Relaxed structures: MgZn6S6Se

One point defect at a time was put into MgZn6S6Se: Se-on-S antisite (site 4 of 6); Zn vacancy (site 6 of 6); O interstitial. The perfect cell has 42 atoms. Its lattice was held, and the atoms relaxed.

MgZn6S6Se (R3m), relaxed in r2SCAN+D3(BJ)-ATM:
{"group": "R3m", "cell": {"a": 3.851, "c": 66.085}, "sites": [["Mg", "3a", 0, 0, 0.0001], ["S", "3a", 0, 0, 0.037], ["S", "3a", 0, 0, 0.3201], ["S", "3a", 0, 0, 0.4635], ["S", "3a", 0, 0, 0.6069], ["S", "3a", 0, 0, 0.7504], ["S", "3a", 0, 0, 0.8937], ["Se", "3a", 0, 0, 0.1783], ["Zn", "3a", 0, 0, 0.1414], ["Zn", "3a", 0, 0, 0.2849], ["Zn", "3a", 0, 0, 0.4283], ["Zn", "3a", 0, 0, 0.5717], ["Zn", "3a", 0, 0, 0.7152], ["Zn", "3a", 0, 0, 0.8587]]}

A neutral Se-on-S antisite (site 4 of 6) in MgZn6S6Se (R3m), 42-atom cell, relaxed in r2SCAN:
42
Lattice="0 -6.6923 0 -5.7957 -3.3462 0 -1.9319 -1.1154 -22.1265" pbc="T T T"
S -3.864 -6.689 -21.264
S -5.793 -3.348 -21.264
S -1.934 -3.348 -21.264
Zn -3.864 -6.687 -18.934
Zn -5.791 -3.349 -18.934
Zn -1.936 -3.349 -18.934
S -3.864 -8.913 -18.188
S -5.804 -5.582 -18.188
S -1.923 -5.582 -18.188
Zn -3.864 -8.85 -15.859
Zn -5.859 -5.614 -15.859
Zn -1.869 -5.614 -15.859
S -5.796 -7.808 -15.068
Se -3.864 -4.462 -15.065
S -1.932 -1.115 -15.068
Zn -5.796 -7.808 -12.74
Zn -1.932 -1.115 -12.74
Zn -3.864 -4.462 -12.645
Se -5.811 -10.029 -11.807
Se -3.864 -6.71 -11.807
Se -1.916 -3.337 -11.807
Zn -5.803 -10.034 -9.362
Zn -3.864 -6.7 -9.362
Zn -1.925 -3.342 -9.363
S -5.791 -5.574 -8.623
S -1.937 -5.574 -8.623
S -3.864 -2.236 -8.623
Zn -5.795 -5.576 -6.291
Zn -1.933 -5.576 -6.291
Zn -3.864 -2.232 -6.291
S -5.795 -7.808 -5.551
S -1.932 -1.115 -5.551
S -3.864 -4.462 -5.547
Zn -5.795 -7.808 -3.222
Zn -1.932 -7.807 -3.222
Zn -3.865 -4.462 -3.22
S -3.864 -6.693 -2.462
S -5.796 -3.346 -2.462
S -1.931 -3.346 -2.467
Mg -3.864 -6.693 -0.012
Mg -5.796 -3.346 -0.012
Mg -1.932 -3.346 -0.02

A neutral Se-on-S antisite (site 4 of 6) in MgZn6S6Se (R3m), 42-atom cell, relaxed in PBEsol:
42
Lattice="0 -6.6535 0 -5.7621 -3.3267 0 -1.9207 -1.1089 -22.0183" pbc="T T T"
S -3.842 -6.65 -21.146
S -5.759 -3.329 -21.146
S -1.924 -3.328 -21.146
Zn -3.842 -6.648 -18.83
Zn -5.758 -3.329 -18.83
Zn -1.925 -3.329 -18.83
S -3.842 -8.862 -18.092
S -5.771 -5.549 -18.092
S -1.913 -5.549 -18.092
Zn -3.842 -8.797 -15.778
Zn -5.827 -5.582 -15.778
Zn -1.857 -5.582 -15.778
S -5.762 -7.763 -14.992
Se -3.842 -4.436 -14.988
S -1.921 -1.109 -14.992
Zn -5.762 -7.762 -12.68
Zn -1.921 -1.109 -12.68
Zn -3.841 -4.436 -12.581
Se -5.779 -9.971 -11.745
Se -3.841 -6.673 -11.745
Se -1.904 -3.317 -11.746
Zn -5.769 -9.976 -9.314
Zn -3.841 -6.662 -9.314
Zn -1.913 -3.322 -9.315
S -5.757 -5.542 -8.583
S -1.926 -5.542 -8.583
S -3.841 -2.224 -8.583
Zn -5.761 -5.544 -6.265
Zn -1.922 -5.544 -6.265
Zn -3.841 -2.219 -6.265
S -5.762 -7.763 -5.531
S -3.842 -4.436 -5.527
S -1.921 -1.108 -5.531
Zn -5.761 -7.763 -3.216
Zn -1.921 -7.761 -3.216
Zn -3.842 -4.436 -3.213
S -3.841 -6.654 -2.465
S -5.762 -3.326 -2.465
S -1.92 -3.326 -2.471
Mg -3.842 -6.654 -0.018
Mg -5.762 -3.327 -0.018
Mg -1.921 -3.327 -0.028

A neutral Se-on-S antisite (site 4 of 6) in MgZn6S6Se (R3m), 42-atom cell, relaxed in r2SCAN+D3(BJ)-ATM:
42
Lattice="0 -6.6693 0 -5.7758 -3.3347 0 -1.9253 -1.1116 -22.0284" pbc="T T T"
S -3.851 -6.666 -21.172
S -5.773 -3.336 -21.172
S -1.928 -3.336 -21.172
Zn -3.851 -6.664 -18.849
Zn -5.771 -3.337 -18.849
Zn -1.93 -3.337 -18.849
S -3.851 -8.883 -18.109
S -5.784 -5.563 -18.109
S -1.917 -5.563 -18.109
Zn -3.851 -8.819 -15.789
Zn -5.839 -5.594 -15.789
Zn -1.862 -5.594 -15.789
S -5.776 -7.781 -15.002
Se -3.851 -4.446 -15
S -1.925 -1.112 -15.002
Zn -5.776 -7.781 -12.684
Zn -1.925 -1.111 -12.684
Zn -3.851 -4.446 -12.589
Se -5.792 -9.995 -11.754
Se -3.851 -6.688 -11.754
Se -1.909 -3.325 -11.754
Zn -5.783 -10 -9.319
Zn -3.851 -6.678 -9.319
Zn -1.918 -3.331 -9.319
S -5.771 -5.555 -8.585
S -1.93 -5.555 -8.585
S -3.851 -2.229 -8.585
Zn -5.775 -5.557 -6.262
Zn -1.926 -5.557 -6.262
Zn -3.85 -2.225 -6.262
S -5.775 -7.781 -5.527
S -3.851 -4.446 -5.523
S -1.925 -1.111 -5.527
Zn -5.775 -7.781 -3.207
Zn -1.925 -7.78 -3.207
Zn -3.851 -4.447 -3.204
S -3.85 -6.67 -2.451
S -5.776 -3.334 -2.451
S -1.925 -3.334 -2.457
Mg -3.851 -6.67 -0.013
Mg -5.776 -3.335 -0.013
Mg -1.925 -3.335 -0.022

A neutral Zn vacancy (site 6 of 6) in MgZn6S6Se (R3m), 42-atom cell, spin-polarized, relaxed in r2SCAN:
41
Lattice="0 -6.6923 0 -5.7957 -3.3462 0 -1.9319 -1.1154 -22.1265" pbc="T T T"
Mg -5.845 -7.778 -22.079
Mg -3.813 -4.432 -22.077
Mg -1.931 -1.172 -22.079
S -3.863 -6.692 -21.277
S -5.795 -3.346 -21.277
S -1.931 -3.345 -21.139
Zn -5.796 -10.037 -18.961
Zn -3.863 -6.693 -18.961
S -3.928 -8.886 -18.18
S -1.932 -5.651 -18.18
S -5.729 -5.538 -18.18
Zn -5.798 -5.578 -15.896
Zn -1.933 -5.577 -15.897
Zn -3.864 -2.232 -15.897
S -5.803 -7.805 -15.089
S -3.859 -4.459 -15.089
S -1.933 -1.123 -15.089
Zn -5.797 -7.808 -12.786
Zn -3.864 -4.462 -12.786
Zn -1.933 -1.116 -12.786
Se -3.865 -6.693 -11.837
Se -5.796 -3.347 -11.837
Se -1.933 -3.347 -11.835
Zn -3.864 -6.692 -9.369
Zn -5.796 -3.347 -9.369
Zn -1.932 -3.346 -9.367
S -5.796 -5.577 -8.631
S -1.932 -5.577 -8.633
S -3.864 -2.231 -8.633
Zn -5.795 -5.577 -6.273
Zn -1.932 -5.577 -6.276
Zn -3.864 -2.231 -6.276
S -5.796 -7.809 -5.542
S -1.933 -7.807 -5.542
S -3.862 -4.461 -5.542
Zn -5.795 -7.807 -3.184
Zn -3.863 -4.461 -3.184
Zn -1.931 -1.115 -3.184
S -3.866 -6.691 -2.442
S -5.795 -3.349 -2.442
S -1.929 -3.344 -2.441

A neutral Zn vacancy (site 6 of 6) in MgZn6S6Se (R3m), 42-atom cell, spin-polarized, relaxed in PBEsol (doubtful):
41
Lattice="0 -6.6535 0 -5.7621 -3.3267 0 -1.9207 -1.1089 -22.0183" pbc="T T T"
Mg -5.828 -7.724 -21.961
Mg -3.774 -4.397 -21.961
Mg -1.92 -1.185 -21.961
S -3.841 -6.653 -21.141
S -5.761 -3.326 -21.141
S -1.92 -3.326 -20.959
Zn -3.841 -6.653 -18.824
Zn -5.762 -3.326 -18.824
S -3.852 -8.865 -18.108
S -1.92 -5.557 -18.108
S -5.751 -5.538 -18.108
Zn -3.846 -8.87 -15.839
Zn -5.76 -5.544 -15.839
Zn -1.922 -5.549 -15.839
S -5.769 -7.759 -15.024
S -3.837 -4.433 -15.024
S -1.922 -1.117 -15.024
Zn -5.763 -7.763 -12.738
Zn -3.843 -4.436 -12.738
Zn -1.922 -1.109 -12.738
Se -3.842 -6.654 -11.78
Se -5.763 -3.327 -11.78
Se -1.922 -3.327 -11.78
Zn -3.842 -6.653 -9.326
Zn -5.762 -3.327 -9.326
Zn -1.921 -3.327 -9.327
S -5.762 -5.545 -8.592
S -1.921 -5.545 -8.594
S -3.842 -2.218 -8.594
Zn -5.762 -5.544 -6.246
Zn -1.92 -5.544 -6.248
Zn -3.841 -2.218 -6.248
S -5.762 -7.763 -5.519
S -1.921 -7.762 -5.519
S -3.84 -4.435 -5.519
Zn -5.761 -7.762 -3.171
Zn -3.841 -4.435 -3.171
Zn -1.92 -1.109 -3.171
S -3.842 -6.652 -2.438
S -5.761 -3.328 -2.438
S -1.918 -3.325 -2.438

A neutral Zn vacancy (site 6 of 6) in MgZn6S6Se (R3m), 42-atom cell, spin-polarized, relaxed in r2SCAN+D3(BJ)-ATM:
41
Lattice="0 -6.6693 0 -5.7758 -3.3347 0 -1.9253 -1.1116 -22.0284" pbc="T T T"
Mg -5.832 -7.748 -21.972
Mg -3.793 -4.413 -21.971
Mg -1.925 -1.177 -21.972
S -3.85 -6.669 -21.186
S -5.775 -3.334 -21.186
S -1.925 -3.334 -21.004
Zn -3.85 -6.669 -18.874
Zn -5.775 -3.334 -18.874
S -3.893 -8.867 -18.116
S -1.925 -5.608 -18.116
S -5.732 -5.533 -18.117
Zn -5.781 -5.561 -15.839
Zn -1.926 -5.553 -15.838
Zn -3.847 -2.226 -15.838
S -5.78 -7.779 -15.031
S -3.848 -4.445 -15.031
S -1.926 -1.116 -15.031
Zn -5.776 -7.782 -12.736
Zn -1.926 -7.781 -12.736
Zn -3.852 -4.447 -12.736
Se -3.851 -6.67 -11.785
Se -5.776 -3.335 -11.785
Se -1.926 -3.335 -11.786
Zn -3.851 -6.669 -9.326
Zn -5.776 -3.335 -9.326
Zn -1.925 -3.334 -9.327
S -5.776 -5.558 -8.592
S -1.925 -5.558 -8.595
S -3.851 -2.223 -8.595
Zn -5.776 -5.558 -6.24
Zn -1.925 -5.558 -6.244
Zn -3.85 -2.223 -6.244
S -5.776 -7.782 -5.513
S -1.926 -7.78 -5.513
S -3.849 -4.445 -5.513
Zn -5.775 -7.782 -3.163
Zn -1.926 -7.78 -3.163
Zn -3.849 -4.445 -3.163
S -3.855 -6.667 -2.423
S -5.776 -3.34 -2.423
S -1.92 -3.332 -2.423

A neutral O interstitial in MgZn6S6Se (R3m), 42-atom cell, relaxed in r2SCAN:
43
Lattice="0 -6.6923 0 -5.7957 -3.3462 0 -1.9319 -1.1154 -22.1265" pbc="T T T"
S -7.573 -6.638 -21.381
S -3.739 -6.585 -21.381
S -5.164 -2.981 -20.598
Zn -3.942 -6.73 -19.054
Zn -2.004 -3.396 -19.054
Zn -6.024 -3.478 -18.567
S -3.912 -2.258 -18.186
S -5.881 -5.716 -18.132
S -2.095 -5.581 -18.132
Zn -5.872 -5.663 -15.803
Zn -2.045 -5.6 -15.803
Zn -3.924 -2.265 -15.837
S -5.871 -7.879 -15.08
S -3.963 -4.491 -15.08
S -1.999 -1.154 -15.1
Zn -5.843 -7.845 -12.758
Zn -3.919 -4.484 -12.758
Zn -1.982 -1.144 -12.773
Se -3.91 -6.719 -11.878
Se -5.849 -3.377 -11.863
Se -1.978 -3.373 -11.878
Zn -3.876 -6.7 -9.429
Zn -5.811 -3.355 -9.419
Zn -1.945 -3.353 -9.429
S -5.806 -5.586 -8.701
S -1.944 -5.581 -8.701
S -3.875 -2.237 -8.705
Zn -5.777 -5.569 -6.366
Zn -1.916 -5.565 -6.366
Zn -3.85 -2.223 -6.37
S -5.776 -7.797 -5.637
S -3.845 -4.45 -5.637
S -1.915 -1.106 -5.65
Zn -5.743 -7.783 -3.304
Zn -3.815 -4.428 -3.304
Zn -1.897 -1.095 -3.323
S -3.811 -6.657 -2.563
S -5.762 -3.327 -2.58
S -1.875 -3.318 -2.563
Mg -3.748 -6.799 -0.114
Mg -5.606 -3.237 -0.14
Mg -1.967 -3.192 -0.114
O -3.891 -2.247 -0.079

A neutral O interstitial in MgZn6S6Se (R3m), 42-atom cell, relaxed in PBEsol:
43
Lattice="0 -6.6535 0 -5.7621 -3.3267 0 -1.9207 -1.1089 -22.0183" pbc="T T T"
S -7.518 -6.592 -21.268
S -3.705 -6.541 -21.268
S -5.082 -2.934 -20.431
Zn -3.928 -6.691 -18.963
Zn -1.996 -3.383 -18.963
Zn -6.03 -3.481 -18.478
S -3.896 -2.249 -18.115
S -5.855 -5.7 -18.036
S -2.101 -5.547 -18.036
Zn -3.92 -2.263 -15.77
Zn -5.85 -5.637 -15.721
Zn -2.045 -5.575 -15.721
S -5.848 -7.842 -15.008
S -3.953 -4.47 -15.008
S -2.004 -1.157 -15.035
Zn -5.815 -7.805 -12.699
Zn -3.905 -4.46 -12.699
Zn -1.98 -1.143 -12.721
Se -3.894 -6.684 -11.82
Se -5.826 -3.364 -11.804
Se -1.973 -3.357 -11.82
Zn -3.856 -6.663 -9.382
Zn -5.781 -3.337 -9.371
Zn -1.936 -3.334 -9.382
S -5.775 -5.555 -8.661
S -1.936 -5.55 -8.661
S -3.855 -2.226 -8.665
Zn -5.743 -5.537 -6.337
Zn -1.904 -5.532 -6.337
Zn -3.825 -2.208 -6.341
S -5.741 -7.752 -5.616
S -3.822 -4.423 -5.616
S -1.901 -1.098 -5.624
Zn -5.703 -7.737 -3.294
Zn -3.79 -4.397 -3.294
Zn -1.879 -1.085 -3.307
S -3.786 -6.614 -2.565
S -5.721 -3.303 -2.565
S -1.858 -3.299 -2.565
Mg -3.709 -6.757 -0.118
Mg -5.534 -3.195 -0.124
Mg -1.944 -3.16 -0.118
O -3.816 -2.203 -0.06

A neutral O interstitial in MgZn6S6Se (R3m), 42-atom cell, relaxed in r2SCAN+D3(BJ)-ATM:
43
Lattice="0 -6.6693 0 -5.7758 -3.3347 0 -1.9253 -1.1116 -22.0284" pbc="T T T"
S -7.543 -6.614 -21.289
S -3.723 -6.56 -21.289
S -5.143 -2.969 -20.5
Zn -3.933 -6.709 -18.973
Zn -2 -3.386 -18.973
Zn -6.01 -3.47 -18.481
S -5.864 -5.702 -18.053
S -2.094 -5.562 -18.053
S -3.901 -2.252 -18.107
Zn -3.912 -2.259 -15.766
Zn -5.853 -5.646 -15.732
Zn -2.04 -5.581 -15.732
S -5.852 -7.854 -15.015
S -3.952 -4.476 -15.015
S -1.993 -1.151 -15.036
Zn -5.823 -7.818 -12.701
Zn -3.907 -4.468 -12.701
Zn -1.975 -1.14 -12.718
Se -3.896 -6.696 -11.825
Se -5.83 -3.366 -11.809
Se -1.971 -3.361 -11.825
Zn -3.862 -6.677 -9.385
Zn -5.791 -3.344 -9.374
Zn -1.938 -3.341 -9.385
S -5.786 -5.567 -8.663
S -1.938 -5.562 -8.663
S -3.862 -2.23 -8.667
Zn -5.757 -5.55 -6.335
Zn -1.909 -5.545 -6.335
Zn -3.836 -2.215 -6.34
S -5.756 -7.771 -5.613
S -3.832 -4.434 -5.613
S -1.908 -1.102 -5.625
Zn -5.721 -7.756 -3.287
Zn -3.802 -4.411 -3.287
Zn -1.89 -1.091 -3.306
S -3.798 -6.633 -2.553
S -5.742 -3.315 -2.567
S -1.867 -3.307 -2.553
Mg -3.73 -6.775 -0.115
Mg -5.581 -3.222 -0.137
Mg -1.957 -3.177 -0.115
O -3.871 -2.235 -0.084
